Crystal record: RuAsBr (P-6m2)

This crystal was modelled from MoAsBr (P-6m2; itself made from WSe2 by substitution) by replacing Mo by Ru.

Method
rev-vdW-DF2: plane-wave DFT (VASP), gave the structure

Computing times, on virtual CPUs of a shared server
Method | k-points | One run
rev-vdW-DF2 (VASP) | 14×14×3 | 4.2 min on 4 CPUs
One run is the wall time to compute the 6-atom cell from scratch, at fixed geometry with those k-points, plus any analysis of its bands, orbitals and charges, which differs between methods.

A machine-learned potential finds that this structure, once disturbed, distorts and gains at least 182 meV per atom. The density of states is a broadened average over interpolated bands, and can be 20% or more from the value at the Fermi level itself. The formation energy's elemental references include the Br2 molecule. The spins were started parallel, and another order may lie lower.

Structure
Hexagonal, P-6m2 (No. 187), with a = 3.339 Å, c = 12.754 Å
As 2i (2/3, 1/3, 0.3732)
Br 2g (0, 0, 0.1458)
Ru 1b (0, 0, 1/2), 1e (2/3, 1/3, 0)

Stability
In rev-vdW-DF2 it is unstable against its elements.

Properties
Property | rev-vdW-DF2
Formation energy (eV/atom) | 0.091
Spin moment per atom (μB) | 0.55
Volume per atom (Å³) | 20.52
Density of states at E_F (states/eV per atom) | 0.73

It has no band gap in rev-vdW-DF2, and the states at the Fermi level are mainly Ru d. Local-orbital PBE in the program CP2K disagrees on the density of states at E_F, giving 1.47 states/eV per atom.